Relaxed structures: HfTiSe2Te2

A uniaxial stress strained HfTiSe2Te2 along [11-20]. Positive strain is tensile. Indices refer to the conventional cell of the ordered crystal (P-3m1). The atoms and the rest of the lattice relaxed, so that the only stress is the imposed one.

HfTiSe2Te2 (P-3m1), relaxed in LDA (GPAW):
{"group": "P-3m1", "cell": {"a": 3.622, "c": 12.265}, "sites": [["Hf", "1b", 0, 0, 0.5], ["Se", "2d", "1/3", "2/3", 0.1194], ["Te", "2d", "1/3", "2/3", 0.653], ["Ti", "1a", 0, 0, 0]]}

HfTiSe2Te2 (P-3m1), relaxed in BEEF-vdW (VASP):
{"group": "P-3m1", "cell": {"a": 3.775, "c": 13.264}, "sites": [["Hf", "1b", 0, 0, 0.5], ["Se", "2d", "1/3", "2/3", 0.1102], ["Te", "2d", "1/3", "2/3", 0.641], ["Ti", "1a", 0, 0, 0]]}

HfTiSe2Te2 (P-3m1), relaxed in r2SCAN+rVV10 (VASP):
{"group": "P-3m1", "cell": {"a": 3.756, "c": 12.804}, "sites": [["Hf", "1b", 0, 0, 0.5], ["Se", "2d", "1/3", "2/3", 0.1124], ["Te", "2d", "1/3", "2/3", 0.6438], ["Ti", "1a", 0, 0, 0]]}

HfTiSe2Te2 (P-3m1), relaxed in HSE06+D3(BJ) (our DFT code):
{"group": "P-3m1", "cell": {"a": 3.659, "c": 12.277}, "sites": [["Hf", "1b", 0, 0, 0.5], ["Se", "2d", "1/3", "2/3", 0.1181], ["Te", "2d", "1/3", "2/3", 0.6521], ["Ti", "1a", 0, 0, 0]]}

HfTiSe2Te2 (P-3m1), relaxed in optB88-vdW (CP2K):
{"group": "P-3m1", "cell": {"a": 3.797, "c": 12.889}, "sites": [["Hf", "1b", 0, 0, 0.5], ["Se", "2d", "1/3", "2/3", 0.1128], ["Te", "2d", "1/3", "2/3", 0.6437], ["Ti", "1a", 0, 0, 0]]}

HfTiSe2Te2 (P-3m1), +0.5% uniaxial strain along [11-20], relaxed in r2SCAN+D3(BJ) (our DFT code):
{"group": "C2/m", "cell": {"a": 6.489, "b": 3.768, "c": 12.728, "beta": 90.1}, "sites": [["Hf", "2c", 0, 0, 0.5], ["Se", "4i", 0.1668, 0.5, 0.1125], ["Te", "4i", 0.1666, 0.5, 0.6445], ["Ti", "2a", 0, 0, 0]]}

HfTiSe2Te2 (P-3m1), +0.5% uniaxial strain along [11-20], relaxed in rVV10 (our DFT code):
{"group": "C2/m", "cell": {"a": 6.565, "b": 3.813, "c": 12.738, "beta": 90.11}, "sites": [["Hf", "2c", 0, 0, 0.5], ["Se", "4i", 0.1668, 0.5, 0.1147], ["Te", "4i", 0.1666, 0.5, 0.647], ["Ti", "2a", 0, 0, 0]]}

HfTiSe2Te2 (P-3m1), +0.5% uniaxial strain along [11-20], relaxed in BEEF-vdW (VASP):
{"group": "C2/m", "cell": {"a": 6.533, "b": 3.794, "c": 13.25, "beta": 90.1}, "sites": [["Hf", "2c", 0, 0, 0.5], ["Se", "4i", 0.1668, 0.5, 0.1101], ["Te", "4i", 0.1666, 0.5, 0.6409], ["Ti", "2a", 0, 0, 0]]}

HfTiSe2Te2 (P-3m1), +0.5% uniaxial strain along [11-20], relaxed in HSE06+D3(BJ) (our DFT code):
{"group": "C2/m", "cell": {"a": 6.333, "b": 3.678, "c": 12.268, "beta": 90.11}, "sites": [["Hf", "2c", 0, 0, 0.5], ["Se", "4i", 0.1667, 0.5, 0.1179], ["Te", "4i", 0.1666, 0.5, 0.652], ["Ti", "2a", 0, 0, 0]]}

HfTiSe2Te2 (P-3m1), +1% uniaxial strain along [11-20], relaxed in r2SCAN+D3(BJ) (our DFT code):
{"group": "C2/m", "cell": {"a": 6.482, "b": 3.787, "c": 12.714, "beta": 90.21}, "sites": [["Hf", "2c", 0, 0, 0.5], ["Se", "4i", 0.1669, 0.5, 0.1124], ["Te", "4i", 0.1666, 0.5, 0.6445], ["Ti", "2a", 0, 0, 0]]}

HfTiSe2Te2 (P-3m1), +1% uniaxial strain along [11-20], relaxed in rVV10 (our DFT code):
{"group": "C2/m", "cell": {"a": 6.559, "b": 3.832, "c": 12.723, "beta": 90.21}, "sites": [["Hf", "2c", 0, 0, 0.5], ["Se", "4i", 0.1669, 0.5, 0.1145], ["Te", "4i", 0.1665, 0.5, 0.6469], ["Ti", "2a", 0, 0, 0]]}

HfTiSe2Te2 (P-3m1), +1% uniaxial strain along [11-20], relaxed in BEEF-vdW (VASP):
{"group": "C2/m", "cell": {"a": 6.528, "b": 3.813, "c": 13.236, "beta": 90.21}, "sites": [["Hf", "2c", 0, 0, 0.5], ["Se", "4i", 0.1669, 0.5, 0.11], ["Te", "4i", 0.1665, 0.5, 0.6408], ["Ti", "2a", 0, 0, 0]]}

HfTiSe2Te2 (P-3m1), +1% uniaxial strain along [11-20], relaxed in HSE06+D3(BJ) (our DFT code):
{"group": "C2/m", "cell": {"a": 6.326, "b": 3.697, "c": 12.258, "beta": 90.22}, "sites": [["Hf", "2c", 0, 0, 0.5], ["Se", "4i", 0.1668, 0.5, 0.1178], ["Te", "4i", 0.1666, 0.5, 0.6519], ["Ti", "2a", 0, 0, 0]]}

HfTiSe2Te2 (P-3m1), +1.5% uniaxial strain along [11-20], relaxed in r2SCAN+D3(BJ) (our DFT code):
{"group": "C2/m", "cell": {"a": 6.476, "b": 3.806, "c": 12.7, "beta": 90.32}, "sites": [["Hf", "2c", 0, 0, 0.5], ["Se", "4i", 0.167, 0.5, 0.1123], ["Te", "4i", 0.1665, 0.5, 0.6444], ["Ti", "2a", 0, 0, 0]]}

HfTiSe2Te2 (P-3m1), +1.5% uniaxial strain along [11-20], relaxed in rVV10 (our DFT code):
{"group": "C2/m", "cell": {"a": 6.552, "b": 3.851, "c": 12.708, "beta": 90.32}, "sites": [["Hf", "2c", 0, 0, 0.5], ["Se", "4i", 0.1671, 0.5, 0.1144], ["Te", "4i", 0.1665, 0.5, 0.6468], ["Ti", "2a", 0, 0, 0]]}

HfTiSe2Te2 (P-3m1), +1.5% uniaxial strain along [11-20], relaxed in LDA (GPAW):
{"group": "C2/m", "cell": {"a": 6.251, "b": 3.677, "c": 12.226, "beta": 90.34}, "sites": [["Hf", "2c", 0, 0, 0.5], ["Se", "4i", 0.1668, 0.5, 0.1191], ["Te", "4i", 0.1665, 0.5, 0.6526], ["Ti", "2a", 0, 0, 0]]}

HfTiSe2Te2 (P-3m1), +1.5% uniaxial strain along [11-20], relaxed in BEEF-vdW (VASP):
{"group": "C2/m", "cell": {"a": 6.522, "b": 3.831, "c": 13.224, "beta": 90.32}, "sites": [["Hf", "2c", 0, 0, 0.5], ["Se", "4i", 0.1671, 0.5, 0.1098], ["Te", "4i", 0.1665, 0.5, 0.6406], ["Ti", "2a", 0, 0, 0]]}

HfTiSe2Te2 (P-3m1), +1.5% uniaxial strain along [11-20], relaxed in r2SCAN+rVV10 (VASP):
{"group": "C2/m", "cell": {"a": 6.486, "b": 3.813, "c": 12.762, "beta": 90.32}, "sites": [["Hf", "2c", 0, 0, 0.5], ["Se", "4i", 0.167, 0.5, 0.112], ["Te", "4i", 0.1665, 0.5, 0.6436], ["Ti", "2a", 0, 0, 0]]}

HfTiSe2Te2 (P-3m1), +1.5% uniaxial strain along [11-20], relaxed in HSE06+D3(BJ) (our DFT code):
{"group": "C2/m", "cell": {"a": 6.32, "b": 3.715, "c": 12.247, "beta": 90.33}, "sites": [["Hf", "2c", 0, 0, 0.5], ["Se", "4i", 0.1669, 0.5, 0.1176], ["Te", "4i", 0.1666, 0.5, 0.6518], ["Ti", "2a", 0, 0, 0]]}

HfTiSe2Te2 (P-3m1), +1.5% uniaxial strain along [11-20], relaxed in optB88-vdW (CP2K):
{"group": "C2/m", "cell": {"a": 6.557, "b": 3.854, "c": 12.837, "beta": 90.33}, "sites": [["Hf", "2c", 0, 0, 0.5], ["Se", "4i", 0.1672, 0.5, 0.1125], ["Te", "4i", 0.1666, 0.5, 0.6436], ["Ti", "2a", 0, 0, 0]]}

HfTiSe2Te2 (P-3m1), +1.5% uniaxial strain along [11-20], other dimensions held, relaxed in r2SCAN+D3(BJ) (our DFT code):
{"group": "C2/m", "cell": {"a": 6.494, "b": 3.806, "c": 12.738, "beta": 90.0}, "sites": [["Hf", "2c", 0, 0, 0.5], ["Se", "4i", 0.1661, 0.5, 0.8882], ["Te", "4i", 0.1653, 0.5, 0.3561], ["Ti", "2a", 0, 0, 0]]}

HfTiSe2Te2 (P-3m1), +1.5% uniaxial strain along [11-20], other dimensions held, relaxed in rVV10 (our DFT code):
{"group": "C2/m", "cell": {"a": 6.571, "b": 3.851, "c": 12.755, "beta": 90.0}, "sites": [["Hf", "2c", 0, 0, 0.5], ["Se", "4i", 0.1661, 0.5, 0.8861], ["Te", "4i", 0.1653, 0.5, 0.3538], ["Ti", "2a", 0, 0, 0]]}

HfTiSe2Te2 (P-3m1), +1.5% uniaxial strain along [11-20], other dimensions held, relaxed in BEEF-vdW (VASP):
{"group": "C2/m", "cell": {"a": 6.538, "b": 3.831, "c": 13.265, "beta": 90.0}, "sites": [["Hf", "2c", 0, 0, 0.5], ["Se", "4i", 0.1661, 0.5, 0.8906], ["Te", "4i", 0.1652, 0.5, 0.3599], ["Ti", "2a", 0, 0, 0]]}

HfTiSe2Te2 (P-3m1), +1.5% uniaxial strain along [11-20], other dimensions held, relaxed in HSE06+D3(BJ) (our DFT code):
{"group": "C2/m", "cell": {"a": 6.339, "b": 3.715, "c": 12.278, "beta": 90.0}, "sites": [["Hf", "2c", 0, 0, 0.5], ["Se", "4i", 0.166, 0.5, 0.8828], ["Te", "4i", 0.1654, 0.5, 0.3486], ["Ti", "2a", 0, 0, 0]]}
